Computed properties of Ge4SnC3 (P3m1)

The starting structure is that of Ge (P6_3/mmc), with 1/8 of the Ge replaced by Sn and 3/8 of the Ge replaced by C in one ordered arrangement.

PBE: plane-wave DFT (GPAW), gave the structure
PET-OMat-S: machine-learned potential, relaxed for itself

Computing times, on virtual CPUs of a shared server
Method | k-points | One run
PBE (GPAW) | 12×12×3 | 2.9 min on 2 CPUs
r2SCAN (VASP) | 12×12×3 | not given
PET-OMat-S | n/a | under 1 s on 1 CPU
One run is the wall time to compute the 8-atom cell from scratch, at fixed geometry with those k-points, plus any analysis of its bands, orbitals and charges, which differs between methods.

The density of states is a broadened average over interpolated bands, and can be 20% or more from the value at the Fermi level itself. The formation energy's elemental references include diamond-cubic C.

The crystal is trigonal (P3m1). Its primitive cell in fractional coordinates:
a, b, c = 3.514, 3.514, 12.121 Å; α, β, γ = 90°, 90°, 120°
C 0.6667 0.3333 0.2855
C 0.6667 0.3333 0.808
C 0.6667 0.3333 0.9398
Ge 0 0 0.9966
Ge 0.6667 0.3333 0.4489
Ge 0 0 0.5489
Ge 0 0 0.7536
Sn 0 0 0.2188

At 0 K, PET-OMat-S finds no imaginary vibration in a supercell of 32 atoms. In PBE it is unstable against its elements.

Property | PBE | PET-OMat-S
Formation energy (eV/atom) | 0.676 | 0.651
Volume per atom (Å³) | 16.20 | 16.11
Bulk modulus (GPa) | n/a | 91
Density of states at E_F (states/eV per atom) | 0.22 | n/a

It has no band gap in PBE, and the states at the Fermi level are mainly Ge p, Ge s and C p. Local-orbital LDA in the program CP2K disagrees on the volume per atom, giving 14.96 Å³.